InGa2Al4N7 (R3m)

The starting structure is that of AlN (F-43m), with 2/7 of the Al replaced by Ga and 1/7 of the Al replaced by In in one ordered arrangement.

Method
r2SCAN: meta-GGA DFT (VASP), gave the structure
HSE06: hybrid DFT (VASP), at the r2SCAN geometry
PBEsol: plane-wave DFT (VASP), relaxed for itself

Computing times, on virtual CPUs of a shared Intel Xeon server
Method | k-points | One run
r2SCAN (VASP) | 9×9×9 | 4.4 min on 4 CPUs
PBEsol (VASP) | 9×9×9 | 4.2 min on 2 CPUs
rSCAN (VASP) | 9×9×9 | 11 min on 4 CPUs
r2SCAN-L (VASP) | 9×9×9 | 3.2 min on 4 CPUs
HSE06 (VASP) | 5×5×5 | 28 min on 16 CPUs
One run is the wall time to compute the 14-atom cell from scratch, at fixed geometry with those k-points, plus any analysis of its bands, orbitals and charges, which differs between methods.

Structure
The crystal is trigonal (R3m). Its primitive cell in extended XYZ format, in Å:
14
Lattice="-3.1739 0 0 1.587 -2.7487 0 1.587 0.9162 18.2879" pbc="T T T"
N 0 0 17.539
N 1.587 -0.916 15.052
N 0 -1.832 12.551
N 0 0 10.078
N -1.587 -0.916 6.938
N 0 -1.832 4.492
N 0 0 1.868
Al 0 0 15.661
Al 1.587 -0.916 13.164
Al 0 -1.832 10.662
Al -1.587 -0.916 5.081
Ga 0 -1.832 18.213
Ga 0 -1.832 2.534
In 0 0 7.896

Al has 4 N at 1.86 to 1.93 Å; In has 4 N at 2.07 to 2.18 Å; Ga has 4 N at 1.94 to 1.96 Å.

Properties
Band gap (eV): r2SCAN gives 1.74, HSE06 gives 2.49, PBEsol gives 1.30
Formation energy (eV/atom): r2SCAN gives −1.103, PBEsol gives −0.984
Volume per atom (Å³): r2SCAN gives 11.40, PBEsol gives 11.40
Harmonic-mean electron mass (m_e): r2SCAN gives 0.313, PBEsol gives 0.263
Harmonic-mean hole mass (m_e): r2SCAN gives 0.78, PBEsol gives 0.73

In r2SCAN the gap is direct; the valence edge is mainly N p.

Stability
At 0 K, the machine-learned potential PET-MAD-S 1.6 finds no imaginary vibration in a supercell of 56 atoms.